TaTi4S6Se4 (P3m1)

This crystal was modelled from TaSn4S6Se4 (P3m1; itself made from SnS2 by substitution) by replacing Sn by Ti.

How was it computed?
r2SCAN+rVV10: meta-GGA DFT (VASP), gave the structure
HSE06: hybrid DFT (VASP), at the r2SCAN+rVV10 geometry
rev-vdW-DF2: plane-wave DFT (VASP), relaxed for itself

Computing times, on virtual CPUs of a shared Intel Xeon server
Method | k-points | One run
r2SCAN+rVV10 (VASP) | 11×11×1 | 8.5 min on 12 CPUs
rev-vdW-DF2 (VASP) | 11×11×1 | 3.9 min on 16 CPUs
LAK (VASP) | 11×11×1 | 43 min on 2 CPUs
HSE06 (VASP) | 10×10×1 | 27 min on 16 CPUs
One run is the wall time to compute the 15-atom cell from scratch, at fixed geometry with those k-points, plus any analysis of its bands, orbitals and charges, which differs between methods. HSE06 (VASP) takes its exact exchange from every second k-point along each axis.

A machine-learned potential finds that this structure, once disturbed, distorts and gains at least 18 meV per atom. The formation energy's elemental references include the S8 molecule. HSE06 tends to make a metal's bands too wide and its moments too large, so a GGA is often nearer to measurement. The density of states is a broadened average over interpolated bands, and can be 20% or more from the value at the Fermi level itself.

What does the calculation predict?
Formation energy (eV/atom): r2SCAN+rVV10 gives −1.399, rev-vdW-DF2 gives −1.280
Volume per atom (Å³): r2SCAN+rVV10 gives 20.38, rev-vdW-DF2 gives 19.86
Density of states within 0.4 eV of E_F (states/eV per atom): r2SCAN+rVV10 gives 0.33, HSE06 gives 0.22, rev-vdW-DF2 gives 0.37

It has no band gap in r2SCAN+rVV10, and the states at the Fermi level are mainly Ti d and Ta d. It has none in HSE06 either.

Where are the atoms?
The crystal is trigonal, P3m1 (No. 156), with a = 3.452 Å, c = 29.627 Å. Its sites are S 1b (1/3, 2/3, 0.0510), 1c (2/3, 1/3, 0.1495), 1b (1/3, 2/3, 0.2436), 1c (2/3, 1/3, 0.5497), 1c (2/3, 1/3, 0.7555), 1b (1/3, 2/3, 0.8497); Se 1c (2/3, 1/3, 0.3440), 1b (1/3, 2/3, 0.4494), 1b (1/3, 2/3, 0.6555), 1c (2/3, 1/3, 0.9514); Ti 1a (0, 0, 0.0055), 1a (0, 0, 0.1965), 1a (0, 0, 0.3965), 1a (0, 0, 0.8028); Ta 1a (0, 0, 0.5993).